Crystal record: Ta2Cr3Cu (R-3m)

This crystal was modelled from Ta2Cr3Fe (R-3m) by replacing Fe by Cu.

How was it computed?
VASP relaxed the cell in r2SCAN, with PBE PAW potentials (Cr, Cu, Ta_pv), a 500 eV cutoff, Gaussian smearing of 0.1 eV. A copy was also relaxed with PBEsol (Quantum ESPRESSO) and the machine-learned potential PET-OMat-S.

Computing times, on virtual CPUs of a shared Intel Xeon server
Method | k-points | One run
r2SCAN (VASP) | 10×10×10 | not given
PBEsol (Quantum ESPRESSO) | 10×10×10 | 2.9 min on 8 CPUs
r2SCAN-L (VASP) | 10×10×10 | not given
PET-OMat-S | n/a | under 1 s on 1 CPU
One run is the wall time to compute the 6-atom cell from scratch, at fixed geometry with those k-points, plus any analysis of its bands, orbitals and charges, which differs between methods.

The properties listed below are for a state with no moment on Cr. The density of states is a broadened average over interpolated bands, and can be 20% or more from the value at the Fermi level itself.

Where are the atoms?
data_Ta2Cr3Cu
_symmetry_space_group_name_H-M 'R-3m'
_symmetry_Int_Tables_number 166
_cell_length_a 4.726
_cell_length_b 4.726
_cell_length_c 12.557
_cell_angle_alpha 90
_cell_angle_beta 90
_cell_angle_gamma 120
loop_
_atom_site_label
_atom_site_fract_x
_atom_site_fract_y
_atom_site_fract_z
Cr1 0 0.5 0.5
Cu1 0 0 0
Ta1 0 0 0.3792

What does the calculation predict?
Property | r2SCAN | PBEsol | PET-OMat-S
Formation energy (eV/atom) | 0.135 | −0.019 | −0.011
Volume per atom (Å³) | 13.49 | 13.29 | 13.74
Bulk modulus (GPa) | n/a | n/a | 215
Density of states at E_F (states/eV per atom) | 0.92 | 0.99 | n/a

It has no band gap in r2SCAN, and the states at the Fermi level are mainly Cr d and Ta d.

What is known of its stability?
At 0 K, PET-OMat-S finds no imaginary vibration in a supercell of 48 atoms. In r2SCAN it is unstable against its elements.